Relaxed structures: Ti2SSe3

A uniaxial stress strained a sheet of Ti2SSe3 in its plane, at right angles to a shortest lattice vector. Positive strain is tensile. The atoms and the rest of the lattice relaxed, so that the only stress is the imposed one.

A sheet of Ti2SSe3, -1.5% uniaxial strain in its plane, at right angles to a shortest lattice vector, relaxed in LDA (GPAW):
6
Lattice="5.8118 0 0 0 3.4019 0 0 0 16.1321" pbc="T T F"
Se 1.939 0 6.495
S 4.855 1.701 6.687
Ti 5.79 0 8.039
Ti 2.923 1.701 8.051
Se 3.862 0 9.647
Se 0.973 1.701 9.633

A sheet of Ti2SSe3, -0.75% uniaxial strain in its plane, at right angles to a shortest lattice vector, relaxed in LDA (GPAW):
6
Lattice="5.8561 0 0 0 3.3972 0 0 0 16.1321" pbc="T T F"
Se 1.949 0 6.5
S 4.886 1.699 6.693
Ti 5.835 0 8.039
Ti 2.946 1.699 8.051
Se 3.896 0 9.642
Se 0.984 1.699 9.627

A sheet of Ti2SSe3, +0.75% uniaxial strain in its plane, at right angles to a shortest lattice vector, relaxed in LDA (GPAW):
6
Lattice="5.9446 0 0 0 3.3882 0 0 0 16.1321" pbc="T T F"
Se 1.97 0 6.511
S 4.951 1.694 6.702
Ti 5.925 0 8.039
Ti 2.993 1.694 8.051
Se 3.962 0 9.633
Se 1.005 1.694 9.617

A sheet of Ti2SSe3, +1.5% uniaxial strain in its plane, at right angles to a shortest lattice vector, relaxed in LDA (GPAW):
6
Lattice="5.9888 0 0 0 3.3836 0 0 0 16.1321" pbc="T T F"
Se 1.981 0 6.516
S 4.983 1.692 6.707
Ti 5.969 0 8.039
Ti 3.016 1.692 8.051
Se 3.995 0 9.629
Se 1.017 1.692 9.612

A sheet of Ti2SSe3, +1.5% uniaxial strain in its plane, at right angles to a shortest lattice vector, other dimensions held, relaxed in LDA (GPAW):
6
Lattice="5.9888 0 0 0 3.3925 0 0 0 16.1321" pbc="T T F"
Se 1.983 0 6.518
S 4.986 1.696 6.709
Ti 5.967 0 8.039
Ti 3.015 1.696 8.05
Se 3.994 0 9.627
Se 1.016 1.696 9.61
